Relaxed structures: Sc3InN4

Biaxial strain was applied to Sc3InN4 in the (001) plane. Positive strain is tensile. Indices refer to the conventional cell of the ordered crystal (Cmmm). On the cubic axes of the simpler crystal in which Sc and In aren't told apart, (001) is of the type {110}. The atoms and the rest of the lattice relaxed, so that the only stress is the imposed one.

Sc3InN4 (Cmmm), -2.4% biaxial strain in the (001) plane, relaxed in PBEsol:
{"group": "Cmmm", "cell": {"a": 6.194, "b": 8.849, "c": 3.241}, "sites": [["In", "2d", 0, 0, 0.5], ["N", "4g", 0.2408, 0.5, 0], ["N", "4j", 0, 0.2567, 0.5], ["Sc", "2c", 0, 0.5, 0.5], ["Sc", "4e", 0.25, 0.25, 0]]}

Sc3InN4 (Cmmm), -1.2% biaxial strain in the (001) plane, relaxed in PBEsol:
{"group": "Cmmm", "cell": {"a": 6.27, "b": 8.958, "c": 3.219}, "sites": [["In", "2a", 0, 0, 0], ["N", "4h", 0.2411, 0.5, 0.5], ["N", "4i", 0, 0.2569, 0], ["Sc", "2b", 0, 0.5, 0], ["Sc", "4f", 0.25, 0.25, 0.5]]}

Sc3InN4 (Cmmm), +1.2% biaxial strain in the (001) plane, relaxed in PBEsol:
{"group": "Cmmm", "cell": {"a": 6.423, "b": 9.175, "c": 3.181}, "sites": [["In", "2a", 0, 0, 0], ["N", "4h", 0.2416, 0.5, 0.5], ["N", "4i", 0, 0.2573, 0], ["Sc", "2b", 0, 0.5, 0], ["Sc", "4f", 0.25, 0.25, 0.5]]}

Sc3InN4 (Cmmm), +2.4% biaxial strain in the (001) plane, relaxed in PBEsol:
{"group": "Cmmm", "cell": {"a": 6.499, "b": 9.284, "c": 3.164}, "sites": [["In", "2d", 0, 0, 0.5], ["N", "4g", 0.2419, 0.5, 0], ["N", "4j", 0, 0.2575, 0.5], ["Sc", "2c", 0, 0.5, 0.5], ["Sc", "4e", 0.25, 0.25, 0]]}

Sc3InN4 (Cmmm), +2.4% biaxial strain in the (001) plane, other dimensions held, relaxed in PBEsol:
{"group": "Cmmm", "cell": {"a": 6.499, "b": 9.284, "c": 3.199}, "sites": [["In", "2d", 0, 0, 0.5], ["N", "4g", 0.2418, 0.5, 0], ["N", "4j", 0, 0.2575, 0.5], ["Sc", "2c", 0, 0.5, 0.5], ["Sc", "4e", 0.25, 0.25, 0]]}
